Relaxed structures: RbK2InCl4

Biaxial strain was applied to RbK2InCl4 in the (001) plane. Positive strain is tensile. Indices refer to the conventional cell of the ordered crystal (P2/m). On the hexagonal axes of the simpler crystal in which Rb and In aren't told apart, (001) is of the type {0001}. The atoms and the rest of the lattice relaxed, so that the only stress is the imposed one.

RbK2InCl4 (P2/m), relaxed in PBEsol (our DFT code):
{"group": "P2/m", "cell": {"a": 7.727, "b": 4.47, "c": 7.775, "beta": 109.31}, "sites": [["Cl", "2m", 0.2512, 0, 0.7425], ["Cl", "2n", 0.2579, 0.5, 0.2594], ["In", "1e", 0.5, 0.5, 0], ["K", "1f", 0, 0.5, 0.5], ["K", "1g", 0.5, 0, 0.5], ["Rb", "1a", 0, 0, 0]]}

RbK2InCl4 (P2/m), relaxed in LDA (CP2K):
{"group": "P2/m", "cell": {"a": 7.556, "b": 4.375, "c": 7.624, "beta": 109.31}, "sites": [["Cl", "2m", 0.2502, 0, 0.7403], ["Cl", "2n", 0.2581, 0.5, 0.2616], ["In", "1e", 0.5, 0.5, 0], ["K", "1f", 0, 0.5, 0.5], ["K", "1g", 0.5, 0, 0.5], ["Rb", "1a", 0, 0, 0]]}

RbK2InCl4 (P2/m), -1.5% biaxial strain in the (001) plane, relaxed in r2SCAN (our DFT code):
{"group": "P2/m", "cell": {"a": 7.684, "b": 4.447, "c": 7.993, "beta": 108.69}, "sites": [["Cl", "2m", 0.2496, 0, 0.7398], ["Cl", "2n", 0.2575, 0.5, 0.2615], ["In", "1e", 0.5, 0.5, 0], ["K", "1f", 0, 0.5, 0.5], ["K", "1g", 0.5, 0, 0.5], ["Rb", "1a", 0, 0, 0]]}

RbK2InCl4 (P2/m), -1.5% biaxial strain in the (001) plane, relaxed in PBEsol (our DFT code):
{"group": "P2/m", "cell": {"a": 7.611, "b": 4.403, "c": 7.885, "beta": 108.74}, "sites": [["Cl", "2m", 0.2512, 0, 0.7423], ["Cl", "2n", 0.258, 0.5, 0.2598], ["In", "1e", 0.5, 0.5, 0], ["K", "1f", 0, 0.5, 0.5], ["K", "1g", 0.5, 0, 0.5], ["Rb", "1a", 0, 0, 0]]}

RbK2InCl4 (P2/m), -1.5% biaxial strain in the (001) plane, relaxed in LDA (CP2K):
{"group": "P2/m", "cell": {"a": 7.443, "b": 4.31, "c": 7.742, "beta": 108.71}, "sites": [["Cl", "2m", 0.2503, 0, 0.7402], ["Cl", "2n", 0.2583, 0.5, 0.2618], ["In", "1e", 0.5, 0.5, 0], ["K", "1f", 0, 0.5, 0.5], ["K", "1g", 0.5, 0, 0.5], ["Rb", "1a", 0, 0, 0]]}

RbK2InCl4 (P2/m), -0.75% biaxial strain in the (001) plane, relaxed in r2SCAN (our DFT code):
{"group": "P2/m", "cell": {"a": 7.743, "b": 4.48, "c": 7.937, "beta": 108.97}, "sites": [["Cl", "2m", 0.2495, 0, 0.7399], ["Cl", "2n", 0.2574, 0.5, 0.2614], ["In", "1e", 0.5, 0.5, 0], ["K", "1f", 0, 0.5, 0.5], ["K", "1g", 0.5, 0, 0.5], ["Rb", "1a", 0, 0, 0]]}

RbK2InCl4 (P2/m), -0.75% biaxial strain in the (001) plane, relaxed in PBEsol (our DFT code):
{"group": "P2/m", "cell": {"a": 7.669, "b": 4.437, "c": 7.831, "beta": 109.03}, "sites": [["Cl", "2m", 0.2512, 0, 0.7424], ["Cl", "2n", 0.2579, 0.5, 0.2596], ["In", "1e", 0.5, 0.5, 0], ["K", "1f", 0, 0.5, 0.5], ["K", "1g", 0.5, 0, 0.5], ["Rb", "1a", 0, 0, 0]]}

RbK2InCl4 (P2/m), -0.75% biaxial strain in the (001) plane, relaxed in LDA (CP2K):
{"group": "P2/m", "cell": {"a": 7.499, "b": 4.342, "c": 7.683, "beta": 109.01}, "sites": [["Cl", "2m", 0.2503, 0, 0.7403], ["Cl", "2n", 0.2582, 0.5, 0.2617], ["In", "1e", 0.5, 0.5, 0], ["K", "1f", 0, 0.5, 0.5], ["K", "1g", 0.5, 0, 0.5], ["Rb", "1a", 0, 0, 0]]}

RbK2InCl4 (P2/m), +0.75% biaxial strain in the (001) plane, relaxed in r2SCAN (our DFT code):
{"group": "P2/m", "cell": {"a": 7.822, "b": 4.548, "c": 7.86, "beta": 109.56}, "sites": [["Cl", "2m", 0.26, 0, 0.7506], ["Cl", "2n", 0.2612, 0.5, 0.2572], ["In", "1f", 0, 0.5, 0.5], ["K", "1e", 0.5, 0.5, 0], ["K", "1g", 0.5, 0, 0.5], ["Rb", "1a", 0, 0, 0]]}

RbK2InCl4 (P2/m), +0.75% biaxial strain in the (001) plane, relaxed in PBEsol (our DFT code):
{"group": "P2/m", "cell": {"a": 7.719, "b": 4.504, "c": 7.785, "beta": 109.61}, "sites": [["Cl", "2m", 0.2574, 0, 0.7488], ["Cl", "2n", 0.2592, 0.5, 0.2578], ["In", "1f", 0, 0.5, 0.5], ["K", "1e", 0.5, 0.5, 0], ["K", "1g", 0.5, 0, 0.5], ["Rb", "1a", 0, 0, 0]]}

RbK2InCl4 (P2/m), +0.75% biaxial strain in the (001) plane, relaxed in LDA (CP2K):
{"group": "P2/m", "cell": {"a": 7.563, "b": 4.408, "c": 7.613, "beta": 109.62}, "sites": [["Cl", "2m", 0.2597, 0, 0.7499], ["Cl", "2n", 0.2615, 0.5, 0.258], ["In", "1f", 0, 0.5, 0.5], ["K", "1e", 0.5, 0.5, 0], ["K", "1g", 0.5, 0, 0.5], ["Rb", "1a", 0, 0, 0]]}

RbK2InCl4 (P2/m), +1.5% biaxial strain in the (001) plane, relaxed in r2SCAN (our DFT code):
{"group": "P2/m", "cell": {"a": 7.763, "b": 4.582, "c": 7.918, "beta": 109.86}, "sites": [["Cl", "2m", 0.2599, 0, 0.7506], ["Cl", "2n", 0.261, 0.5, 0.2572], ["In", "1f", 0, 0.5, 0.5], ["K", "1e", 0.5, 0.5, 0], ["K", "1g", 0.5, 0, 0.5], ["Rb", "1a", 0, 0, 0]]}

RbK2InCl4 (P2/m), +1.5% biaxial strain in the (001) plane, relaxed in PBEsol (our DFT code):
{"group": "P2/m", "cell": {"a": 7.662, "b": 4.537, "c": 7.843, "beta": 109.91}, "sites": [["Cl", "2m", 0.2573, 0, 0.7488], ["Cl", "2n", 0.259, 0.5, 0.2577], ["In", "1f", 0, 0.5, 0.5], ["K", "1e", 0.5, 0.5, 0], ["K", "1g", 0.5, 0, 0.5], ["Rb", "1a", 0, 0, 0]]}

RbK2InCl4 (P2/m), +1.5% biaxial strain in the (001) plane, relaxed in LDA (CP2K):
{"group": "P2/m", "cell": {"a": 7.5, "b": 4.441, "c": 7.669, "beta": 109.93}, "sites": [["Cl", "2m", 0.2597, 0, 0.75], ["Cl", "2n", 0.2614, 0.5, 0.258], ["In", "1f", 0, 0.5, 0.5], ["K", "1e", 0.5, 0.5, 0], ["K", "1g", 0.5, 0, 0.5], ["Rb", "1a", 0, 0, 0]]}

RbK2InCl4 (P2/m), +1.5% biaxial strain in the (001) plane, other dimensions held, relaxed in r2SCAN (our DFT code):
{"group": "P2/m", "cell": {"a": 7.893, "b": 4.582, "c": 7.918, "beta": 109.52}, "sites": [["Cl", "2m", 0.2595, 0, 0.7504], ["Cl", "2n", 0.2607, 0.5, 0.2572], ["In", "1f", 0, 0.5, 0.5], ["K", "1e", 0.5, 0.5, 0], ["K", "1g", 0.5, 0, 0.5], ["Rb", "1a", 0, 0, 0]]}

RbK2InCl4 (P2/m), +1.5% biaxial strain in the (001) plane, other dimensions held, relaxed in PBEsol (our DFT code):
{"group": "P2/m", "cell": {"a": 7.788, "b": 4.537, "c": 7.843, "beta": 109.58}, "sites": [["Cl", "2m", 0.2568, 0, 0.7485], ["Cl", "2n", 0.2587, 0.5, 0.2578], ["In", "1f", 0, 0.5, 0.5], ["K", "1e", 0.5, 0.5, 0], ["K", "1g", 0.5, 0, 0.5], ["Rb", "1a", 0, 0, 0]]}

RbK2InCl4 (P2/m), +1.5% biaxial strain in the (001) plane, other dimensions held, relaxed in LDA (CP2K):
{"group": "P2/m", "cell": {"a": 7.637, "b": 4.441, "c": 7.669, "beta": 109.57}, "sites": [["Cl", "2m", 0.2591, 0, 0.7496], ["Cl", "2n", 0.261, 0.5, 0.258], ["In", "1f", 0, 0.5, 0.5], ["K", "1e", 0.5, 0.5, 0], ["K", "1g", 0.5, 0, 0.5], ["Rb", "1a", 0, 0, 0]]}
